Computed properties of In3Al4P4Bi3 (R3m)

In3Al4P4Bi3 was derived from In3Al4P4Sb3 (R3m; itself made from AlP by substitution) by replacing Sb by Bi.

VASP relaxed the cell in r2SCAN, with PBE PAW potentials (Al, P, In_d, Bi_d), a 450 eV cutoff, Gaussian smearing of 0.1 eV. A copy was also relaxed with PBEsol (VASP) and the machine-learned potential MACE-MPA-0.

Computing times, on virtual CPUs of a shared Intel Xeon server
Method | k-points | One run
r2SCAN (VASP) | 8×8×8 | 3.9 min on 16 CPUs
PBEsol (VASP) | 8×8×8 | 4.3 min on 12 CPUs
v2-sregTM (VASP) | 8×8×8 | 19 min on 8 CPUs
MACE-MPA-0 | n/a | under 1 s on 1 CPU
One run is the wall time to compute the 14-atom cell from scratch, at fixed geometry with those k-points, plus any analysis of its bands, orbitals and charges, which differs between methods.

The cell's proportions changed by 37% as it relaxed. A machine-learned potential finds that this structure, once disturbed, distorts and gains at least 42 meV per atom. The formation energy's elemental references include orthorhombic P. The density of states is a broadened average over interpolated bands, and can be 20% or more from the value at the Fermi level itself.

The crystal is trigonal (R3m). Its primitive cell in extended XYZ format, in Å:
14
Lattice="1.9051 3.2998 0 -1.9051 3.2998 0 0 -2.1999 30.5755" pbc="T T T"
Al 0 0 0.454
Al 0 4.4 16.575
Al 0 0 13.39
Al 0 4.4 3.65
P 0 0 30.187
P 0 0 15.804
P 0 2.2 12.617
P 0 0 2.787
In 0 0 27.68
In 0 2.2 21.766
In 0 2.2 9.905
Bi 0 2.2 25.727
Bi 0 4.4 19.406
Bi 0 4.4 6.436

Property | Method and value
Formation energy (eV/atom) | r2SCAN gives −0.222, PBEsol gives −0.123, MACE-MPA-0 gives −0.202
Volume per atom (Å³) | r2SCAN gives 27.46, PBEsol gives 26.22, MACE-MPA-0 gives 27.47
Density of states within 0.4 eV of E_F (states/eV per atom) | r2SCAN gives 0.26, PBEsol gives 0.34

It has no band gap in r2SCAN, and the states at the Fermi level are mainly Bi p and In p.

At 0 K, MACE-MPA-0 finds a vibration that is very soft or unstable.